Relaxed structures: MnFeNiO4

A uniaxial stress strained MnFeNiO4 along [100]. Positive strain is tensile. Indices refer to the conventional cell of the ordered crystal (Imma). On the cubic axes of the simpler crystal in which Mn and Ni aren't told apart, [100] is of the type <110>. The atoms and the rest of the lattice relaxed, so that the only stress is the imposed one.

MnFeNiO4 (Imma), spin-polarized, unstable to distortion according to a learned potential, relaxed in PBEsol (Quantum ESPRESSO):
{"group": "Imma", "cell": {"a": 5.824, "b": 5.825, "c": 8.132}, "sites": [["Fe", "4e", 0, 0.25, 0.1296], ["Mn", "4b", 0, 0, 0.5], ["Ni", "4d", 0.25, 0.25, 0.75], ["O", "8h", 0, 0.0138, 0.7377], ["O", "8i", 0.2302, 0.25, 0.501]]}

MnFeNiO4 (Imma), -0.8% uniaxial strain along [100], spin-polarized, relaxed in PBEsol (Quantum ESPRESSO):
{"group": "Imma", "cell": {"a": 5.778, "b": 5.833, "c": 8.165}, "sites": [["Fe", "4e", 0, 0.25, 0.8786], ["Mn", "4c", 0.25, 0.25, 0.25], ["Ni", "4b", 0, 0, 0.5], ["O", "8h", 0, 0.0194, 0.2516], ["O", "8i", 0.2367, 0.25, 0.4873]]}

MnFeNiO4 (Imma), +0.8% uniaxial strain along [100], spin-polarized, relaxed in PBEsol (Quantum ESPRESSO):
{"group": "Imma", "cell": {"a": 5.816, "b": 5.871, "c": 8.098}, "sites": [["Fe", "4e", 0, 0.25, 0.1307], ["Mn", "4b", 0, 0, 0.5], ["Ni", "4d", 0.25, 0.25, 0.75], ["O", "8h", 0, 0.0144, 0.7381], ["O", "8i", 0.2298, 0.25, 0.5003]]}

MnFeNiO4 (Imma), +1.6% uniaxial strain along [100], spin-polarized, relaxed in PBEsol (Quantum ESPRESSO):
{"group": "Imma", "cell": {"a": 5.808, "b": 5.918, "c": 8.065}, "sites": [["Fe", "4e", 0, 0.25, 0.1319], ["Mn", "4b", 0, 0, 0.5], ["Ni", "4d", 0.25, 0.25, 0.75], ["O", "8h", 0, 0.015, 0.7385], ["O", "8i", 0.2295, 0.25, 0.4996]]}

MnFeNiO4 (Imma), +1.6% uniaxial strain along [100], other dimensions held, spin-polarized, relaxed in PBEsol (Quantum ESPRESSO):
{"group": "Imma", "cell": {"a": 5.823, "b": 5.918, "c": 8.133}, "sites": [["Fe", "4e", 0, 0.25, 0.1317], ["Mn", "4b", 0, 0, 0.5], ["Ni", "4d", 0.25, 0.25, 0.75], ["O", "8h", 0, 0.0144, 0.7375], ["O", "8i", 0.2298, 0.25, 0.5002]]}
